Computed properties of GdRu3Si2 (P6/mmm)

This crystal was built from LaRu3Si2 (P63/m) by replacing La by Gd.

Structure relaxed by PBEsol in the program VASP. Relaxed separately: the machine-learned potential MACE-MPA-0.

Computing times, on virtual CPUs of a shared server
Method | k-points | One run
PBEsol (VASP) | 7×7×10 | 2.8 min on 6 CPUs
MACE-MPA-0 | n/a | under 1 s on 1 CPU
One run is the wall time to compute the 6-atom cell from scratch, at fixed geometry with those k-points, plus any analysis of its bands, orbitals and charges, which differs between methods.

A machine-learned potential finds that this structure, once disturbed, distorts and gains at least 15 meV per atom. The density of states is a broadened average over interpolated bands, and can be 20% or more from the value at the Fermi level itself. PBEsol: The 4f electrons are frozen in the core as in Nd3+, so there are no 4f levels or moments; without U the 4f levels lie too near the Fermi level. The spins were started parallel, and another order may lie lower.

data_GdRu3Si2
_symmetry_space_group_name_H-M 'P6/mmm'
_symmetry_Int_Tables_number 191
_cell_length_a 5.513
_cell_length_b 5.513
_cell_length_c 3.607
_cell_angle_alpha 90
_cell_angle_beta 90
_cell_angle_gamma 120
loop_
_atom_site_label
_atom_site_fract_x
_atom_site_fract_y
_atom_site_fract_z
Si1 0.3333 0.6667 0
Ru1 0 0.5 0.5
Gd1 0 0 0

Formation energy (eV/atom): PBEsol gives −0.666, MACE-MPA-0 gives −0.676
Spin moment per atom (μB): PBEsol gives 1.10
Volume per atom (Å³): PBEsol gives 15.82, MACE-MPA-0 gives 16.46
Bulk modulus (GPa): MACE-MPA-0 gives 174
Density of states at E_F (states/eV per atom): PBEsol gives 0.88

It has no band gap in PBEsol, and the states at the Fermi level are mainly Ru d.

At 0 K, MACE-MPA-0 finds it unstable, with imaginary vibration in a supercell of 48 atoms (down to 104i cm⁻¹).